Relaxed structures: Zn4STe3

One point defect at a time was put into Zn4STe3: S vacancy; Te vacancy (site 1 of 3); Te vacancy (site 2 of 3). The perfect cell has 32 atoms. Its lattice was held, and the atoms relaxed.

Zn4STe3 (P1), relaxed in r2SCAN:
32
Lattice="5.6704 -2.1032 7.1388 6.9483 6.3096 -0.0152 -1.2779 8.4128 7.1539" pbc="T T T"
Zn 3.07 2.103 1.599
Te 5.647 6.311 2.141
Zn 6.241 4.207 3.556
Zn 6.241 8.414 3.556
Te 1.879 2.103 4.014
Te 8.827 4.206 3.999
Te 1.879 6.309 4.014
Zn 2.423 4.206 5.53
Zn 9.372 6.309 5.515
Zn 2.423 8.412 5.53
Te 5.063 -0.001 5.864
Te 5.063 4.206 5.864
Te 5.063 8.412 5.864
Zn 5.915 2.102 7.163
Zn 5.915 6.309 7.163
Zn -1.033 8.412 7.178
Zn 5.915 10.515 7.163
S 8.218 2.103 7.593
S 8.218 6.31 7.593
S 1.269 8.413 7.608
S 8.218 10.516 7.593
Zn 8.741 4.206 8.738
Zn 8.741 8.413 8.738
Zn 1.792 6.309 8.753
Te 4.369 2.104 9.295
Te 4.369 6.311 9.295
Te 4.369 10.517 9.295
Zn 4.963 4.207 10.71
Zn 4.963 8.414 10.71
Te 7.549 8.413 11.153
Zn 8.094 10.515 12.669
Te 10.733 10.515 13.003

Zn4STe3 (P1), relaxed in PBEsol:
32
Lattice="5.6303 -2.0865 7.0852 6.8974 6.2596 -0.0137 -1.2671 8.346 7.0988" pbc="T T T"
Zn 3.047 2.086 1.586
Te 5.607 6.261 2.122
Zn 6.194 4.175 3.53
Zn 6.194 8.348 3.53
Te 1.867 2.086 3.983
Te 8.764 4.173 3.969
Te 1.867 6.259 3.983
Zn 2.404 4.172 5.49
Zn 9.301 6.259 5.476
Zn 2.404 8.345 5.49
Te 5.022 -0.001 5.822
Te 5.022 4.172 5.822
Te 5.022 8.345 5.822
Zn 5.878 2.085 7.108
Zn 5.878 6.258 7.108
Zn -1.019 8.345 7.122
Zn 5.878 10.431 7.108
S 8.162 2.087 7.54
S 8.162 6.26 7.54
S 8.162 10.433 7.54
S 1.265 8.346 7.554
Zn 8.677 4.173 8.671
Zn 1.78 6.259 8.684
Zn 8.677 8.346 8.671
Te 4.34 2.088 9.221
Te 4.34 6.261 9.221
Te 4.34 10.434 9.221
Zn 4.927 4.175 10.629
Zn 4.927 8.348 10.629
Te 7.497 8.346 11.068
Zn 8.034 10.432 12.575
Te 10.652 10.432 12.907

Zn4STe3 (P1), relaxed in r2SCAN+D3(BJ):
32
Lattice="5.6388 -2.0899 7.0979 6.9086 6.2696 -0.0143 -1.2698 8.3595 7.1122" pbc="T T T"
Zn 3.05 2.09 1.588
Te 5.613 6.271 2.127
Zn 6.205 4.181 3.535
Zn 6.205 8.361 3.535
Te 1.87 2.09 3.99
Te 8.779 4.179 3.975
Te 1.87 6.269 3.99
Zn 2.41 4.179 5.499
Zn 9.319 6.269 5.485
Zn 2.41 8.359 5.499
Te 5.033 -0.001 5.831
Te 5.033 4.179 5.831
Te 5.033 8.359 5.831
Zn 5.884 2.089 7.123
Zn 5.884 6.269 7.123
Zn -1.025 8.359 7.138
Zn 5.884 10.448 7.123
S 8.173 2.09 7.552
S 8.173 6.27 7.552
S 1.265 8.359 7.566
S 8.173 10.449 7.552
Zn 8.689 4.18 8.686
Zn 1.78 6.269 8.701
Zn 8.689 8.359 8.686
Te 4.343 2.091 9.24
Te 4.343 6.271 9.24
Te 4.343 10.451 9.24
Zn 4.936 4.181 10.648
Zn 4.936 8.361 10.648
Te 7.509 8.359 11.088
Zn 8.049 10.449 12.597
Te 10.672 10.449 12.929

Zn4STe3 (started in P1), relaxed in HSE06:
{"group": "Cm", "cell": {"a": 13.98, "b": 4.225, "c": 7.307, "beta": 100.2}, "sites": [["S", "2a", 0.3109, 0.5, 0.9359], ["Te", "2a", 0.0604, 0.5, 0.1785], ["Te", "2a", 0.0659, 0, 0.6988], ["Te", "2a", 0.3132, 0, 0.4382], ["Zn", "2a", 0.0049, 0.5, 0.5006], ["Zn", "2a", 0.2545, 0.5, 0.2264], ["Zn", "2a", 0.2582, 0, 0.775], ["Zn", "2a", 0.4822, 0.5, 0.9967]]}

A neutral S vacancy in Zn4STe3 (P1), 32-atom cell, relaxed in r2SCAN:
31
Lattice="5.6704 -2.1032 7.1388 6.9483 6.3096 -0.0152 -1.2779 8.4128 7.1539" pbc="T T T"
Zn 3.183 1.464 1.88
Te 5.614 6.318 2.11
Zn 6.214 8.474 3.484
Zn 6.209 4.244 3.572
Te 1.856 2.087 4.032
Te 8.801 4.168 4
Te 1.779 6.325 4.061
Zn 2.518 4.214 5.52
Zn 9.425 6.269 5.491
Zn 2.417 8.453 5.502
Te 5.052 8.419 5.815
Te 5.114 0.055 5.859
Te 5.12 4.153 5.897
Zn 6.601 2.086 6.943
Zn 5.871 6.319 7.139
Zn -1.13 8.373 7.064
Zn 5.871 10.556 7.085
S 8.194 10.518 7.53
S 8.201 6.473 7.553
S 1.2 8.257 7.559
Zn 8.854 8.521 8.732
Zn 1.765 6.21 8.757
Te 4.543 2.121 9.116
Zn 8.798 4.847 9.061
Te 4.346 6.293 9.284
Te 4.388 10.508 9.288
Zn 4.813 4.149 10.717
Zn 5.015 8.368 10.702
Te 7.592 8.457 11.134
Zn 7.57 10.503 12.989
Te 10.492 10.498 12.985

A neutral S vacancy in Zn4STe3 (P1), 32-atom cell, relaxed in PBEsol:
31
Lattice="5.6303 -2.0865 7.0852 6.8974 6.2596 -0.0137 -1.2671 8.346 7.0988" pbc="T T T"
Zn 3.151 1.481 1.842
Te 5.578 6.259 2.09
Zn 6.162 8.405 3.452
Zn 6.169 4.207 3.555
Te 1.837 2.071 3.999
Te 8.746 4.12 3.985
Te 1.756 6.27 4.03
Zn 9.359 6.221 5.45
Zn 2.5 4.178 5.478
Zn 2.393 8.386 5.457
Te 5.081 0.073 5.826
Zn 8.802 2.07 5.817
Te 5.009 8.351 5.768
Te 5.087 4.102 5.868
Zn 6.564 2.066 6.936
Zn -1.12 8.307 7.001
Zn 5.833 10.472 7.028
Zn 5.834 6.267 7.08
S 8.144 6.426 7.493
S 1.187 8.187 7.496
S 8.137 10.437 7.475
Zn 1.754 6.167 8.692
Zn 8.79 8.452 8.66
Te 4.524 2.103 9.023
Zn 8.728 4.786 8.979
Te 4.319 6.249 9.213
Te 4.362 10.43 9.213
Zn 4.771 4.114 10.631
Zn 4.98 8.309 10.625
Te 7.546 8.406 11.056
Te 10.396 10.412 12.883

A neutral S vacancy in Zn4STe3 (P1), 32-atom cell, relaxed in r2SCAN+D3(BJ):
31
Lattice="5.6388 -2.0899 7.0979 6.9086 6.2696 -0.0143 -1.2698 8.3595 7.1122" pbc="T T T"
Zn 3.15 1.496 1.836
Te 5.577 6.269 2.092
Zn 6.173 8.413 3.462
Zn 6.18 4.215 3.555
Te 1.843 2.077 3.999
Te 8.758 4.132 3.991
Te 1.765 6.276 4.033
Zn 2.508 4.183 5.489
Zn 9.379 6.234 5.457
Zn 2.397 8.399 5.462
Te 5.093 0.069 5.831
Zn 8.819 2.075 5.844
Te 5.018 8.364 5.78
Te 5.098 4.114 5.871
Zn 6.578 2.071 6.957
Zn -1.123 8.323 7.018
Zn 5.842 10.487 7.044
Zn 5.84 6.277 7.094
S 8.156 6.431 7.506
S 1.19 8.206 7.51
S 8.15 10.452 7.488
Zn 1.753 6.176 8.712
Zn 8.802 8.464 8.681
Zn 8.732 4.779 8.984
Te 4.523 2.105 9.057
Te 4.322 6.258 9.229
Te 4.36 10.448 9.227
Zn 4.987 8.324 10.639
Zn 4.781 4.124 10.654
Te 7.553 8.417 11.074
Te 10.424 10.43 12.91

A neutral S vacancy in Zn4STe3 (P1), 32-atom cell, relaxed in HSE06:
31
Lattice="5.7082 -2.1127 7.1819 6.9901 6.3381 -0.0117 -1.2819 8.4507 7.1937" pbc="T T T"
Zn 3.211 1.463 1.904
Te 5.653 6.351 2.128
Zn 6.261 8.517 3.507
Zn 6.247 4.264 3.598
Te 8.853 4.189 4.021
Te 1.871 2.095 4.059
Te 1.791 6.357 4.084
Zn 2.534 4.236 5.548
Zn 9.481 6.294 5.527
Zn 2.438 8.491 5.535
Te 5.086 8.457 5.849
Te 5.14 0.051 5.892
Te 5.145 4.176 5.93
Zn 6.624 2.096 6.979
Zn -1.134 8.412 7.104
Zn 5.907 10.602 7.128
Zn 5.908 6.347 7.184
S 8.254 6.498 7.603
S 1.213 8.297 7.605
S 8.247 10.566 7.574
Zn 1.781 6.237 8.808
Zn 8.913 8.561 8.784
Zn 8.862 4.871 9.124
Te 4.572 2.132 9.167
Te 4.375 6.322 9.339
Te 4.423 10.552 9.347
Zn 4.847 4.169 10.78
Zn 5.057 8.402 10.77
Te 7.647 8.491 11.198
Te 10.563 10.545 13.064
Zn 7.628 10.552 13.05

A neutral Te vacancy (site 1 of 3) in Zn4STe3 (P1), 32-atom cell, relaxed in r2SCAN:
31
Lattice="5.6704 -2.1032 7.1388 6.9483 6.3096 -0.0152 -1.2779 8.4128 7.1539" pbc="T T T"
Zn 3.149 2.115 1.645
Te 5.672 6.31 2.226
Zn 6.215 4.082 3.566
Zn 6.232 8.544 3.562
Te 1.885 2.126 4.043
Te 8.837 4.195 4.041
Te 1.793 6.349 3.98
Zn 2.363 4.284 5.51
Zn 9.481 6.338 5.53
Zn 2.441 8.382 5.502
Te 5.144 -0.017 5.792
Te 5.039 4.201 5.924
Te 5.075 8.424 5.929
Zn 6.183 6.304 6.852
Zn 5.901 2.056 7.231
Zn -1.112 8.407 7.199
Zn 5.865 10.574 7.223
S 8.236 2.078 7.611
S 8.322 6.309 7.626
S 1.258 8.398 7.608
S 8.214 10.562 7.615
Zn 1.359 6.336 8.702
Zn 8.778 4.153 8.793
Zn 8.824 8.423 8.845
Te 4.421 2.366 9.395
Te 4.411 10.258 9.4
Zn 4.879 5.043 10.525
Zn 4.908 7.553 10.524
Te 7.484 8.366 11.151
Zn 8.121 10.445 12.685
Te 10.757 10.529 12.927

A neutral Te vacancy (site 1 of 3) in Zn4STe3 (P1), 32-atom cell, relaxed in PBEsol:
31
Lattice="5.6303 -2.0865 7.0852 6.8974 6.2596 -0.0137 -1.2671 8.346 7.0988" pbc="T T T"
Zn 3.127 2.091 1.63
Te 5.636 6.259 2.203
Zn 6.172 4.052 3.545
Zn 6.189 8.473 3.542
Te 1.762 6.299 3.947
Te 1.876 2.106 4.013
Te 8.771 4.162 4.025
Zn 2.348 4.249 5.471
Zn 9.406 6.287 5.502
Zn 2.42 8.319 5.46
Te 5.112 -0.02 5.726
Te 4.998 4.166 5.885
Te 5.033 8.361 5.89
Zn 6.118 6.256 6.851
Zn -1.093 8.336 7.134
Zn 5.863 2.031 7.172
Zn 5.834 10.498 7.166
S 8.18 2.058 7.56
S 8.265 6.261 7.586
S 1.255 8.337 7.551
S 8.163 10.473 7.564
Zn 1.372 6.287 8.649
Zn 8.714 4.122 8.731
Zn 8.761 8.36 8.78
Te 4.399 2.357 9.33
Te 4.39 10.166 9.333
Zn 4.835 4.998 10.406
Zn 4.863 7.508 10.404
Te 7.412 8.303 11.063
Zn 8.063 10.359 12.595
Te 10.687 10.445 12.804

A neutral Te vacancy (site 1 of 3) in Zn4STe3 (P1), 32-atom cell, relaxed in r2SCAN+D3(BJ):
31
Lattice="5.6388 -2.0899 7.0979 6.9086 6.2696 -0.0143 -1.2698 8.3595 7.1122" pbc="T T T"
Zn 3.127 2.098 1.633
Te 5.642 6.268 2.211
Zn 6.196 8.487 3.548
Zn 6.184 4.058 3.553
Te 1.877 2.11 4.021
Te 8.791 4.169 4.027
Te 1.771 6.312 3.953
Zn 2.35 4.258 5.477
Zn 9.425 6.297 5.51
Zn 2.427 8.333 5.47
Te 5.12 -0.022 5.744
Te 5.007 4.178 5.898
Te 5.044 8.37 5.905
Zn 6.124 6.265 6.869
Zn 5.868 2.035 7.183
Zn -1.096 8.35 7.155
Zn 5.841 10.516 7.18
S 8.191 2.063 7.57
S 8.274 6.271 7.597
S 1.261 8.346 7.569
S 8.178 10.494 7.578
Zn 8.726 4.127 8.746
Zn 1.394 6.296 8.669
Zn 8.769 8.373 8.793
Te 4.397 2.352 9.341
Te 4.389 10.192 9.346
Zn 4.836 5.006 10.418
Zn 4.864 7.516 10.417
Te 7.429 8.313 11.081
Zn 8.077 10.374 12.614
Te 10.703 10.464 12.835

A neutral Te vacancy (site 1 of 3) in Zn4STe3 (P1), 32-atom cell, relaxed in HSE06:
31
Lattice="5.7082 -2.1127 7.1819 6.9901 6.3381 -0.0117 -1.2819 8.4507 7.1937" pbc="T T T"
Zn 3.171 2.124 1.662
Te 5.708 6.338 2.244
Zn 6.256 4.096 3.587
Zn 6.275 8.586 3.581
Te 1.809 6.375 4.005
Te 1.899 2.136 4.067
Te 8.89 4.215 4.067
Zn 2.381 4.303 5.543
Zn 2.455 8.418 5.533
Zn 9.546 6.368 5.562
Te 5.177 -0.011 5.83
Te 5.073 4.218 5.954
Te 5.106 8.462 5.956
Zn 6.228 6.333 6.875
Zn -1.12 8.449 7.237
Zn 5.942 2.069 7.276
Zn 5.898 10.615 7.265
S 8.291 2.088 7.66
S 8.375 6.338 7.668
S 1.266 8.436 7.651
S 8.262 10.609 7.662
Zn 1.365 6.365 8.753
Zn 8.839 4.173 8.851
Zn 8.884 8.461 8.905
Te 4.453 2.379 9.45
Te 4.442 10.301 9.456
Zn 4.915 5.049 10.598
Zn 4.947 7.6 10.595
Te 7.538 8.405 11.22
Zn 8.178 10.493 12.76
Te 10.825 10.576 13.013

A neutral Te vacancy (site 2 of 3) in Zn4STe3 (P1), 32-atom cell, relaxed in r2SCAN:
31
Lattice="5.6704 -2.1032 7.1388 6.9483 6.3096 -0.0152 -1.2779 8.4128 7.1539" pbc="T T T"
Zn 3.179 2.216 1.659
Te 5.799 6.152 2.29
Zn 6.281 8.363 3.56
Te 1.92 1.876 4.02
Zn 6.916 4.222 3.954
Te 1.851 6.319 4.038
Zn 2.447 4.088 5.413
Zn 9.113 5.699 5.414
Zn 2.459 8.551 5.441
Te 4.895 -0.073 5.867
Te 5.098 4.184 5.879
Te 5.087 8.411 5.891
Zn 5.807 10.592 7.15
Zn 5.83 2.05 7.201
Zn 5.894 6.271 7.243
Zn -1.054 8.409 7.191
S 1.298 8.471 7.532
S 8.185 10.526 7.472
S 8.167 2.126 7.584
S 8.207 6.213 7.631
Zn 2.019 6.327 8.132
Zn 8.791 4.123 8.824
Zn 8.699 8.369 8.755
Te 4.326 2.066 9.344
Te 4.303 6.327 9.354
Te 4.519 10.678 9.442
Zn 4.901 4.182 10.762
Zn 4.912 8.465 10.758
Te 7.512 8.635 11.162
Zn 7.781 11.157 12.518
Te 10.534 10.6 12.977

A neutral Te vacancy (site 2 of 3) in Zn4STe3 (P1), 32-atom cell, relaxed in PBEsol:
31
Lattice="5.6303 -2.0865 7.0852 6.8974 6.2596 -0.0137 -1.2671 8.346 7.0988" pbc="T T T"
Zn 3.161 2.191 1.641
Te 5.763 6.084 2.285
Zn 6.231 8.295 3.53
Te 1.907 1.852 3.989
Zn 6.935 4.196 3.956
Te 1.837 6.271 4.006
Zn 2.431 4.055 5.37
Zn 9.022 5.643 5.357
Zn 2.443 8.483 5.403
Te 4.832 -0.073 5.822
Te 5.064 4.151 5.821
Te 5.049 8.342 5.85
Zn 5.785 2.034 7.14
Zn -1.049 8.351 7.141
Zn 5.759 10.509 7.104
Zn 5.858 6.214 7.188
S 8.122 10.438 7.412
S 8.107 2.105 7.524
S 1.288 8.417 7.477
S 8.155 6.161 7.571
Zn 2.011 6.279 8.068
Zn 8.631 8.315 8.674
Zn 8.734 4.089 8.752
Te 4.292 2.051 9.269
Te 4.284 6.28 9.284
Te 4.496 10.62 9.39
Zn 4.864 4.148 10.684
Zn 4.869 8.406 10.68
Te 7.458 8.571 11.077
Zn 7.724 11.046 12.423
Te 10.443 10.52 12.883

A neutral Te vacancy (site 2 of 3) in Zn4STe3 (P1), 32-atom cell, relaxed in r2SCAN+D3(BJ):
31
Lattice="5.6388 -2.0899 7.0979 6.9086 6.2696 -0.0143 -1.2698 8.3595 7.1122" pbc="T T T"
Zn 3.162 2.2 1.642
Te 5.768 6.105 2.286
Zn 6.243 8.312 3.541
Zn 6.921 4.197 3.94
Te 1.911 1.859 3.996
Te 1.843 6.279 4.015
Zn 2.44 4.06 5.382
Zn 9.051 5.654 5.36
Zn 2.446 8.499 5.412
Te 4.851 -0.073 5.834
Te 5.076 4.158 5.839
Te 5.056 8.357 5.862
Zn 5.77 10.527 7.114
Zn 5.798 2.035 7.159
Zn 5.861 6.228 7.209
Zn -1.051 8.361 7.155
S 8.136 10.457 7.432
S 8.125 2.11 7.532
S 1.289 8.427 7.496
S 8.165 6.171 7.582
Zn 1.997 6.289 8.101
Zn 8.644 8.32 8.691
Zn 8.746 4.095 8.769
Te 4.298 2.054 9.288
Te 4.275 6.288 9.308
Te 4.497 10.622 9.397
Zn 4.876 4.153 10.703
Zn 4.882 8.415 10.701
Te 7.472 8.584 11.096
Zn 7.739 11.083 12.428
Te 10.466 10.535 12.904
